Monoclinic Sn2Ge3SiN8 from first principles

The starting structure is that of Ge3N4 (Fd-3m), with 1/6 of the Ge replaced by Si and 1/3 of the Ge replaced by Sn in one ordered arrangement.

Structure relaxed by PBEsol in our DFT code. Also run on that structure: the hybrid HSE06@PBE (GPAW). Relaxed separately: the machine-learned potential PET-OMAD-S and r2SCAN (our DFT code).

Computing times, on virtual CPUs of a shared Intel Xeon (Granite Rapids) server
Method | k-points | One run
PBEsol (our DFT code) | 5×5×5 | 2.2 min on 1 CPU
r2SCAN (our DFT code) | 5×5×5 | 80 s on 1 CPU
HSE06@PBE (GPAW) | 3×3×3 | not given
PET-OMAD-S | n/a | under 1 s on 1 CPU
One run is the wall time to compute the 14-atom cell from scratch, at fixed geometry with those k-points, plus any analysis of its bands, orbitals and charges, which differs between methods.

The crystal is monoclinic (Cm). Its primitive cell in extended XYZ format, in Å:
14
Lattice="5.943 0 0 2.9722 5.1464 0 -2.9693 -1.7141 4.9253" pbc="T T T"
N -0.054 1.871 4.492
N 1.448 2.658 1.708
N 3.019 1.743 4.435
N 4.526 2.612 1.73
N -0.049 -0.028 1.648
N -1.622 -0.936 4.47
N 3.026 -0.076 1.708
N 1.593 -0.983 4.492
Si 7.452 4.301 0.611
Ge 4.446 4.292 0.61
Ge 5.941 1.703 0.61
Ge 2.987 1.724 2.403
Sn 5.945 3.432 3.072
Sn -0.006 -0.004 3.72

Si has 6 N at 1.89 to 2.02 Å.

Property | PBEsol | HSE06@PBE | PET-OMAD-S | r2SCAN
Band gap (eV) | 1.13 | 2.33 | n/a | 1.61
Formation energy (eV/atom) | −0.134 | n/a | −0.174 | −0.090
Volume per atom (Å³) | 10.76 | n/a | 10.75 | 10.73
Bulk modulus (GPa) | 215 | n/a | 210 | n/a
Harmonic-mean electron mass (m_e) | 0.178 | n/a | n/a | 0.188
Harmonic-mean hole mass (m_e) | 0.83 | n/a | n/a | 0.85

In PBEsol the gap is direct; the valence edge is mainly N p; the conduction edge is mainly N s and Ge s. In VASP, PBEsol gives a formation energy of −0.176 eV/atom.

At 0 K, PBEsol finds no imaginary vibration at the zone centre.